Relaxed structures: Zr3Ir2NiZnAl2

In Zr3Ir2NiZnAl2, one Zr atom in 9 (site 1 of 2) was replaced by Ti, Hf or Ta. All runs used one cell of 27 atoms, in which the atoms and the lattice relaxed.

Zr3Ir2NiZnAl2 (Cm), relaxed in r2SCAN:
{"group": "Cm", "cell": {"a": 7.151, "b": 12.253, "c": 3.431, "beta": 90.01}, "sites": [["Al", "4b", 0.2842, 0.1223, 0.5001], ["Ir", "4b", 0.4134, 0.3301, 0.4997], ["Ni", "2a", 0.4047, 0, 0.0002], ["Zn", "2a", 0.1599, 0.5, 0.5001], ["Zr", "2a", 0.4985, 0.5, 0], ["Zr", "4b", 0.1136, 0.3009, 0.0001]]}

Zr3Ir2NiZnAl2 (Cm), relaxed in PBEsol:
{"group": "Cm", "cell": {"a": 7.118, "b": 12.201, "c": 3.397, "beta": 90.01}, "sites": [["Al", "4b", 0.2831, 0.1234, 0.5], ["Ir", "4b", 0.413, 0.3302, 0.4999], ["Ni", "2a", 0.4055, 0, 0.0001], ["Zn", "2a", 0.1624, 0.5, 0.5001], ["Zr", "2a", 0.4997, 0.5, 0.9999], ["Zr", "4b", 0.1128, 0.3021, 0]]}

Zr3Ir2NiZnAl2 (Cm), relaxed in HSE06:
{"group": "Cm", "cell": {"a": 7.186, "b": 12.306, "c": 3.388, "beta": 90.01}, "sites": [["Al", "4b", 0.284, 0.1231, 0.5001], ["Ir", "4b", 0.4135, 0.33, 0.4997], ["Ni", "2a", 0.4024, 0, 0.0002], ["Zn", "2a", 0.1612, 0.5, 0.5001], ["Zr", "2a", 0.4978, 0.5, 0], ["Zr", "4b", 0.1146, 0.2995, 0.0001]]}

Ti substituting for Zr (site 1 of 2) in Zr3Ir2NiZnAl2 (Cm), 1 in 9, relaxed in r2SCAN:
27
Lattice="-3.3984 -6.0964 -3.5811 3.3984 -6.0964 3.5811 -3.3977 0 7.1616" pbc="T T T"
Zn -1.777 -6.096 -1.154
Ti -0.001 0 0.001
Ir -1.601 -10.151 0.617
Ir -1.601 -2.042 0.617
Ni -3.429 -6.096 0.731
Ni 0.032 -6.096 0.674
Al -1.679 -7.577 1.553
Al -1.679 -4.616 1.553
Zr 0.007 -9.748 2.82
Zr 0.007 -2.444 2.82
Zr -3.442 -6.096 3.583
Zr 0.045 -6.096 3.591
Ir -1.713 -8.156 4.195
Ir -5.179 -8.135 4.191
Ir -5.179 -4.057 4.191
Ir -1.713 -4.037 4.195
Al -1.77 -10.706 5.153
Al -1.77 -1.487 5.153
Zn -1.685 -6.096 5.986
Zn 1.763 -6.096 5.992
Zr -3.404 -8.474 6.341
Zr -0.001 -8.544 6.322
Zr -3.404 -3.719 6.341
Zr -0.001 -3.648 6.322
Ni -0.001 -6.096 7.787
Al -1.649 -7.595 8.722
Al -1.649 -4.598 8.722

Ti substituting for Zr (site 1 of 2) in Zr3Ir2NiZnAl2 (Cm), 1 in 9, relaxed in PBEsol:
27
Lattice="-3.3623 -6.0745 -3.5658 3.3623 -6.0745 3.5658 -3.3622 0 7.1316" pbc="T T T"
Zn -1.76 -6.075 -1.17
Ir -1.58 -10.114 0.618
Ir -1.58 -2.035 0.618
Ni -3.386 -6.075 0.724
Ni 0.027 -6.075 0.664
Al -1.658 -7.566 1.557
Al -1.658 -4.583 1.557
Zr 0.009 -9.726 2.82
Zr 0.009 -2.423 2.82
Zr -3.407 -6.075 3.558
Zr 0.045 -6.075 3.571
Ir -5.126 -8.108 4.176
Ir -1.699 -8.126 4.18
Ir -5.126 -4.041 4.176
Ir -1.699 -4.023 4.18
Al -1.751 -10.655 5.137
Al -1.751 -1.494 5.137
Zn -1.67 -6.075 5.942
Zn 1.747 -6.075 5.952
Zr -0.001 -8.497 6.298
Zr -3.37 -8.428 6.317
Zr -3.37 -3.722 6.317
Zr -0.001 -3.652 6.298
Ni -0.002 -6.075 7.747
Al -1.635 -7.58 8.691
Al -1.635 -4.569 8.691
Ti -0.001 -6.075 10.692

Ti substituting for Zr (site 1 of 2) in Zr3Ir2NiZnAl2 (Cm), 1 in 9, relaxed in HSE06:
27
Lattice="-3.3457 -6.1359 -3.6006 3.3457 -6.1359 3.6006 -3.345 0 7.2006" pbc="T T T"
Ti -3.348 -6.136 -3.582
Zn -1.749 -6.136 -1.179
Ir -1.583 -10.216 0.616
Ir -1.583 -2.055 0.616
Ni -3.368 -6.136 0.747
Ni 0.022 -6.136 0.69
Al -1.653 -7.644 1.564
Al -1.653 -4.628 1.564
Zr 0.007 -9.803 2.827
Zr 0.007 -2.468 2.827
Zr -3.383 -6.136 3.609
Zr 0.042 -6.136 3.61
Ir -5.095 -8.188 4.21
Ir -1.683 -8.209 4.216
Ir -5.095 -4.083 4.21
Ir -1.683 -4.063 4.216
Al -1.735 -10.767 5.184
Al -1.735 -1.505 5.184
Zn -1.657 -6.136 6.013
Zn 1.732 -6.136 6.015
Zr 0 -8.612 6.354
Zr -3.351 -8.546 6.369
Zr -3.351 -3.726 6.369
Zr 0 -3.66 6.354
Ni -0.001 -6.136 7.86
Al -1.63 -7.654 8.77
Al -1.63 -4.618 8.77

Hf substituting for Zr (site 1 of 2) in Zr3Ir2NiZnAl2 (Cm), 1 in 9, relaxed in r2SCAN:
27
Lattice="-3.4227 -6.1229 -3.5777 3.4227 -6.1229 3.5777 -3.4231 0 7.1559" pbc="T T T"
Zn -1.729 -6.123 -1.151
Ir -1.689 -10.171 0.62
Ir -1.689 -2.074 0.62
Ni -3.42 -6.123 0.696
Ni 0.001 -6.123 0.674
Al -1.701 -7.62 1.55
Al -1.701 -4.625 1.55
Zr 0.001 -9.812 2.778
Zr 0.001 -2.434 2.778
Zr -3.432 -6.123 3.587
Zr 0.011 -6.123 3.594
Ir -5.156 -8.197 4.193
Ir -1.71 -8.201 4.198
Ir -5.156 -4.049 4.193
Ir -1.71 -4.045 4.198
Al -1.721 -10.75 5.125
Al -1.721 -1.496 5.125
Zn -1.707 -6.123 6.007
Zn 1.723 -6.123 6.012
Zr -3.426 -8.552 6.337
Zr 0 -8.567 6.339
Zr -3.426 -3.694 6.337
Zr 0 -3.679 6.339
Ni -0.005 -6.123 7.839
Al -1.713 -7.624 8.701
Al -1.713 -4.622 8.701
Hf -0.002 -6.123 10.727

Hf substituting for Zr (site 1 of 2) in Zr3Ir2NiZnAl2 (Cm), 1 in 9, relaxed in PBEsol:
27
Lattice="-3.3903 -6.098 -3.561 3.3903 -6.098 3.561 -3.3908 0 7.1225" pbc="T T T"
Zn -1.711 -6.098 -1.16
Ir -1.675 -10.13 0.619
Ir -1.675 -2.066 0.619
Ni -3.391 -6.098 0.686
Ni 0.003 -6.098 0.666
Al -1.687 -7.601 1.549
Al -1.687 -4.595 1.549
Zr 0.001 -9.784 2.769
Zr 0.001 -2.412 2.769
Zr -3.398 -6.098 3.564
Zr 0.01 -6.098 3.568
Ir -5.106 -8.163 4.177
Ir -1.694 -8.166 4.181
Ir -5.106 -4.033 4.177
Ir -1.694 -4.03 4.181
Al -1.703 -10.691 5.108
Al -1.703 -1.505 5.108
Zn -1.689 -6.098 5.962
Zn 1.704 -6.098 5.967
Zr -3.393 -8.502 6.312
Zr 0 -8.517 6.315
Zr -3.393 -3.694 6.312
Zr 0 -3.679 6.315
Ni -0.004 -6.098 7.799
Al -1.697 -7.607 8.667
Al -1.697 -4.589 8.667
Hf -0.003 -6.098 10.671

Hf substituting for Zr (site 1 of 2) in Zr3Ir2NiZnAl2 (Cm), 1 in 9, relaxed in HSE06:
27
Lattice="-3.3826 -6.1509 -3.5948 3.3826 -6.1509 3.5948 -3.3831 0 7.1901" pbc="T T T"
Zn -1.704 -6.151 -1.164
Ir -1.675 -10.214 0.622
Ir -1.675 -2.087 0.622
Ni -3.38 -6.151 0.711
Ni -0.001 -6.151 0.695
Al -1.684 -7.665 1.558
Al -1.684 -4.637 1.558
Zr 0.001 -9.839 2.78
Zr 0.001 -2.463 2.78
Zr -3.389 -6.151 3.612
Zr 0.008 -6.151 3.616
Hf 3.381 -6.151 3.595
Ir -5.089 -8.238 4.214
Ir -1.69 -8.24 4.218
Ir -5.089 -4.064 4.214
Ir -1.69 -4.062 4.218
Al -1.695 -10.789 5.15
Al -1.695 -1.513 5.15
Zn -1.689 -6.151 6.029
Zn 1.7 -6.151 6.033
Zr -3.385 -8.613 6.362
Zr 0 -8.622 6.364
Zr -3.385 -3.688 6.362
Zr 0 -3.68 6.364
Ni -0.004 -6.151 7.894
Al -1.696 -7.667 8.743
Al -1.696 -4.635 8.743

Ta substituting for Zr (site 1 of 2) in Zr3Ir2NiZnAl2 (Cm), 1 in 9, relaxed in r2SCAN:
27
Lattice="-3.3967 -6.114 -3.5793 3.3967 -6.114 3.5793 -3.3981 0 7.1601" pbc="T T T"
Zn -1.781 -6.114 -1.181
Ir -1.614 -10.195 0.609
Ir -1.614 -2.033 0.609
Ni -3.38 -6.114 0.729
Ni -0.021 -6.114 0.655
Al -1.678 -7.628 1.564
Al -1.678 -4.6 1.564
Zr 0.009 -9.79 2.821
Zr 0.009 -2.437 2.821
Zr -3.415 -6.114 3.59
Zr 0.027 -6.114 3.587
Ir -5.182 -8.154 4.18
Ir -1.698 -8.185 4.205
Ir -5.182 -4.073 4.18
Ir -1.698 -4.043 4.205
Al -1.719 -10.732 5.142
Al -1.719 -1.495 5.142
Zn -1.673 -6.114 6.015
Zn 1.751 -6.114 6.015
Zr 0.005 -8.554 6.343
Zr -3.413 -8.496 6.324
Zr -3.413 -3.732 6.324
Zr 0.005 -3.674 6.343
Ni 0.001 -6.114 7.873
Al -1.7 -7.619 8.7
Al -1.7 -4.609 8.7
Ta -0.007 -6.114 10.672

Ta substituting for Zr (site 1 of 2) in Zr3Ir2NiZnAl2 (Cm), 1 in 9, relaxed in PBEsol:
27
Lattice="-3.3633 -6.0906 -3.5643 3.3633 -6.0906 3.5643 -3.3652 0 7.1305" pbc="T T T"
Zn -1.763 -6.091 -1.194
Ir -1.599 -10.153 0.611
Ni -0.021 -6.091 0.645
Ir -1.599 -2.028 0.611
Ni -3.344 -6.091 0.72
Al -1.659 -7.613 1.566
Al -1.659 -4.569 1.566
Zr 0.01 -9.766 2.818
Zr 0.01 -2.415 2.818
Zr -3.382 -6.091 3.565
Zr 0.027 -6.091 3.564
Ir -1.682 -8.153 4.192
Ir -5.132 -8.126 4.166
Ir -5.132 -4.055 4.166
Ir -1.682 -4.028 4.192
Al -1.701 -10.678 5.127
Al -1.701 -1.503 5.127
Zn -1.655 -6.091 5.97
Zn 1.731 -6.091 5.974
Zr 0.005 -8.507 6.322
Zr -3.381 -8.448 6.301
Zr -3.381 -3.733 6.301
Zr 0.005 -3.674 6.322
Ni -0.002 -6.091 7.834
Al -1.687 -7.606 8.671
Al -1.687 -4.576 8.671
Ta -0.009 -6.091 10.619

Ta substituting for Zr (site 1 of 2) in Zr3Ir2NiZnAl2 (Cm), 1 in 9, relaxed in HSE06:
27
Lattice="-3.3305 -6.1646 -3.6076 3.3305 -6.1646 3.6076 -3.331 0 7.2158" pbc="T T T"
Zn -1.738 -6.165 -1.201
Ir -1.594 -10.277 0.608
Ir -1.594 -2.053 0.608
Ni -3.32 -6.165 0.743
Ni -0.015 -6.165 0.679
Al -1.648 -7.705 1.575
Al -1.648 -4.624 1.575
Zr 0.006 -9.867 2.836
Zr 0.006 -2.463 2.836
Zr -3.346 -6.165 3.612
Zr 0.024 -6.165 3.603
Ir -1.667 -8.254 4.231
Ir -5.066 -8.221 4.213
Ir -5.066 -4.108 4.213
Ir -1.667 -4.076 4.231
Al -1.688 -10.806 5.189
Al -1.688 -1.523 5.189
Zn -1.636 -6.165 6.042
Zn 1.708 -6.165 6.042
Zr -3.341 -8.574 6.381
Zr 0.003 -8.634 6.389
Zr -3.341 -3.755 6.381
Zr 0.003 -3.695 6.389
Ni 0.002 -6.165 7.953
Al -1.661 -7.697 8.776
Al -1.661 -4.632 8.776
Ta -0.005 -6.165 10.781
